Computed properties of Co3Pd (I4/mmm)

The starting structure is a calculated one from the Alexandria database (agm002144053).

Structure relaxed by r2SCAN in our DFT code. Also run on that structure: TM (VASP). Relaxed separately: PBEsol (our DFT code) and the machine-learned potential PET-OMat-S.

Computing times, on virtual CPUs of a shared AMD EPYC server
Method | k-points | One run
r2SCAN (our DFT code) | 15×15×15 | 66 s on 2 CPUs
r2SCAN (VASP) | 15×15×15 | not given
PBEsol (our DFT code) | 15×15×15 | 87 s on 1 CPU
TM (VASP) | 15×15×15 | not given
r2SCAN (our DFT code, second run) | 15×15×15 | 80 s on 1 CPU
HSE06 (our DFT code) | 14×14×14 | 88 s on 16 CPUs
PET-OMat-S | n/a | under 1 s on 1 CPU
PBEsol+DMFT (w2dynamics) | 10×10×10 | not given
One run is the wall time to compute the 4-atom cell from scratch, at fixed geometry with those k-points, plus any analysis of its bands, orbitals and charges, which differs between methods. DMFT's k-points and times are for primitive cells, which can have fewer atoms, and one run covers its bands and all the iterations of its loop.

r2SCAN tends to overstate a metal's moments. TM is Tao and Mo's meta-GGA, which comes from an expansion of the density matrix. The density of states is a broadened average over interpolated bands, and can be 20% or more from the value at the Fermi level itself. Bulk Co3Pd was computed with parallel spins. At its relaxed geometry under PBEsol, the lower of two antiparallel starts ends about 160 meV per magnetic atom higher, and no other order was tried.

Method | Formation energy (eV/atom) | Bulk modulus (GPa) | Density of states within 0.4 eV of E_F (states/eV per atom) | Shear modulus (GPa)
r2SCAN | 0.030 | n/a | 0.78 | n/a
PBEsol | 0.081 | 224 | 1.06 | 100
PET-OMat-S | 0.065 | 158 | n/a | 78
TM | n/a | n/a | 0.95 | n/a

The hybrid HSE06 in our DFT code disagrees on the formation energy, giving −0.196 eV/atom.

At 0 K, PBEsol finds no imaginary vibration at the zone centre. In r2SCAN it is unstable against its elements.

Tetragonal, I4/mmm (No. 139), with a = 3.656 Å, c = 7.197 Å
Co 2a (0, 0, 0), 4d (0, 1/2, 1/4)
Pd 2b (0, 0, 1/2)